Relaxed structures: SiGe

One point defect at a time was put into SiGe: Si-on-Ge antisite; Ge interstitial; Li interstitial. The perfect cell has 54 atoms. Its lattice was held, and the atoms relaxed.

A neutral Si-on-Ge antisite in SiGe (F-43m), 54-atom cell, relaxed in PBEsol (GPAW):
{"group": "F-43m", "cell": {"a": 16.671}, "sites": [["Ge", "16e", 0.1667, 0.1667, 0.3333], ["Ge", "16e", 0.1667, 0.1667, 0.6667], ["Ge", "24f", 0, 0, 0.3333], ["Ge", "48h", 0, 0.1664, 0.8336], ["Si", "4a", 0, 0, 0], ["Si", "4d", 0.25, 0.25, 0.75], ["Si", "16e", 0.0821, 0.0821, 0.0821], ["Si", "16e", 0.0833, 0.0833, 0.4167], ["Si", "24g", 0.0833, 0.25, 0.25], ["Si", "48h", 0.0834, 0.0834, 0.75]]}

A neutral Ge interstitial in SiGe (F-43m), 54-atom cell, relaxed in PBEsol (GPAW):
55
Lattice="0 8.3357 8.3357 8.3357 0 8.3357 8.3357 8.3357 0" pbc="T T T"
Si 8.323 8.325 0.018
Ge 1.366 1.355 1.412
Ge 4.178 4.102 1.351
Ge 6.943 6.912 1.382
Si 5.557 8.296 2.763
Si 11.096 8.325 2.792
Ge 4.177 6.909 4.148
Ge 4.184 1.357 4.157
Ge 6.951 4.141 4.163
Ge 9.732 6.912 4.171
Ge 6.926 9.62 4.188
Ge 1.546 4.256 4.306
Si 5.567 5.536 5.547
Si 2.776 8.274 5.552
Si 8.351 8.296 5.558
Si 5.518 10.993 5.596
Si 11.154 11.041 5.592
Si 8.297 13.886 5.594
Ge 6.958 1.357 6.93
Ge 9.764 4.102 6.936
Ge 4.167 4.162 6.947
Ge 6.966 6.909 6.937
Ge 12.506 6.91 6.944
Ge 6.918 12.439 6.945
Ge 1.376 6.933 6.975
Ge 4.157 9.629 6.957
Ge 9.714 9.694 6.956
Si 8.404 5.535 8.309
Si 5.562 8.274 8.338
Si 11.122 8.316 8.328
Si 2.798 11.005 8.317
Si 13.857 11.041 8.296
Si 8.33 11.09 8.342
Si 5.562 13.853 8.33
Si 11.104 13.873 8.346
Ge 6.808 4.256 9.568
Ge 4.14 6.933 9.739
Ge 9.725 6.957 9.725
Ge 6.937 9.69 9.713
Ge 12.494 9.694 9.736
Ge 9.722 12.476 9.728
Si 9.231 3.658 10.218
Si 11.141 5.535 11.046
Si 8.336 8.334 11.114
Si 5.567 11.09 11.107
Si 11.108 11.09 11.12
Si 8.337 13.87 11.113
Si 13.856 13.886 11.153
Ge 15.767 11.958 12.018
Ge 6.952 6.944 12.498
Ge 9.737 9.69 12.513
Ge 12.505 12.439 12.532
Si 8.343 11.09 13.883
Si 11.12 13.853 13.888
Si 13.893 16.643 13.893

A neutral Li interstitial in SiGe (F-43m), 54-atom cell, relaxed in PBEsol (GPAW):
{"group": "F-43m", "cell": {"a": 16.671}, "sites": [["Ge", "4d", 0.25, 0.25, 0.75], ["Ge", "16e", 0.0832, 0.0832, 0.4168], ["Ge", "16e", 0.0863, 0.0863, 0.0863], ["Ge", "24g", 0.0822, 0.25, 0.25], ["Ge", "48h", 0.0837, 0.0837, 0.7499], ["Li", "4a", 0, 0, 0], ["Si", "4b", 0, 0, 0.5], ["Si", "16e", 0.1668, 0.1668, 0.8332], ["Si", "16e", 0.169, 0.169, 0.169], ["Si", "24f", 0, 0, 0.1677], ["Si", "48h", 0.0001, 0.1663, 0.6663]]}
